Relaxed structures: Ba2HfZrO6

In Ba2HfZrO6, one Hf atom in 4 was replaced by V, In or Sn. All runs used one cell of 40 atoms, in which the atoms and the lattice relaxed.

V substituting for Hf in Ba2HfZrO6 (P4/mmm), 1 in 4, spin-polarized, relaxed in r2SCAN (VASP):
{"group": "I4/mmm", "cell": {"a": 8.335, "c": 16.614}, "sites": [["Ba", "16m", 0.2449, 0.2449, 0.1215], ["Hf", "2b", 0, 0, 0.5], ["Hf", "4c", 0, 0.5, 0], ["O", "4e", 0, 0, 0.1131], ["O", "4e", 0, 0, 0.3747], ["O", "8g", 0, 0.5, 0.124], ["O", "8i", 0, 0.247, 0], ["O", "8j", 0, 0.2495, 0.5], ["O", "16n", 0, 0.249, 0.2454], ["V", "2a", 0, 0, 0], ["Zr", "4d", 0, 0.5, 0.25], ["Zr", "4e", 0, 0, 0.2516]]}

V substituting for Hf in Ba2HfZrO6 (P4/mmm), 1 in 4, spin-polarized, relaxed in PBEsol (VASP):
{"group": "I4/mmm", "cell": {"a": 8.289, "c": 16.53}, "sites": [["Ba", "16m", 0.2444, 0.2444, 0.1213], ["Hf", "2b", 0, 0, 0.5], ["Hf", "4c", 0, 0.5, 0], ["O", "4e", 0, 0, 0.1131], ["O", "4e", 0, 0, 0.3744], ["O", "8g", 0, 0.5, 0.1241], ["O", "8i", 0, 0.2463, 0], ["O", "8j", 0, 0.2496, 0.5], ["O", "16n", 0, 0.249, 0.2442], ["V", "2a", 0, 0, 0], ["Zr", "4d", 0, 0.5, 0.25], ["Zr", "4e", 0, 0, 0.2513]]}

In substituting for Hf in Ba2HfZrO6 (P4/mmm), 1 in 4, spin-polarized, relaxed in r2SCAN (VASP):
{"group": "I4/mmm", "cell": {"a": 8.397, "c": 16.793}, "sites": [["Ba", "16m", 0.2472, 0.2472, 0.1232], ["Hf", "2b", 0, 0, 0.5], ["Hf", "4c", 0, 0.5, 0], ["In", "2a", 0, 0, 0], ["O", "4e", 0, 0, 0.1288], ["O", "4e", 0, 0, 0.3771], ["O", "8g", 0, 0.5, 0.1244], ["O", "8i", 0, 0.2571, 0], ["O", "8j", 0, 0.2493, 0.5], ["O", "16n", 0, 0.2505, 0.2517], ["Zr", "4d", 0, 0.5, 0.25], ["Zr", "4e", 0, 0, 0.2512]]}

In substituting for Hf in Ba2HfZrO6 (P4/mmm), 1 in 4, spin-polarized, relaxed in PBEsol (VASP):
{"group": "I4/mmm", "cell": {"a": 8.354, "c": 16.71}, "sites": [["Ba", "16m", 0.2472, 0.2472, 0.1233], ["Hf", "2b", 0, 0, 0.5], ["Hf", "4c", 0, 0.5, 0], ["In", "2a", 0, 0, 0], ["O", "4e", 0, 0, 0.129], ["O", "4e", 0, 0, 0.3769], ["O", "8g", 0, 0.5, 0.1245], ["O", "8i", 0, 0.2569, 0], ["O", "8j", 0, 0.2494, 0.5], ["O", "16n", 0, 0.2505, 0.2519], ["Zr", "4d", 0, 0.5, 0.25], ["Zr", "4e", 0, 0, 0.2512]]}

Sn substituting for Hf in Ba2HfZrO6 (P4/mmm), 1 in 4, relaxed in r2SCAN (VASP):
{"group": "I4/mmm", "cell": {"a": 8.364, "c": 16.72}, "sites": [["Ba", "16m", 0.2496, 0.2496, 0.1241], ["Hf", "2b", 0, 0, 0.5], ["Hf", "4c", 0, 0.5, 0], ["O", "4e", 0, 0, 0.1235], ["O", "4e", 0, 0, 0.3758], ["O", "8g", 0, 0.5, 0.1239], ["O", "8i", 0, 0.2505, 0], ["O", "8j", 0, 0.2499, 0.5], ["O", "16n", 0, 0.2499, 0.2499], ["Sn", "2a", 0, 0, 0], ["Zr", "4d", 0, 0.5, 0.25], ["Zr", "4e", 0, 0, 0.2499]]}

Sn substituting for Hf in Ba2HfZrO6 (P4/mmm), 1 in 4, relaxed in PBEsol (VASP):
{"group": "I4/mmm", "cell": {"a": 8.324, "c": 16.639}, "sites": [["Ba", "16m", 0.2498, 0.2498, 0.1244], ["Hf", "2b", 0, 0, 0.5], ["Hf", "4c", 0, 0.5, 0], ["O", "4e", 0, 0, 0.1239], ["O", "4e", 0, 0, 0.3756], ["O", "8g", 0, 0.5, 0.1241], ["O", "8i", 0, 0.2509, 0], ["O", "8j", 0, 0.2499, 0.5], ["O", "16n", 0, 0.25, 0.2501], ["Sn", "2a", 0, 0, 0], ["Zr", "4d", 0, 0.5, 0.25], ["Zr", "4e", 0, 0, 0.2499]]}
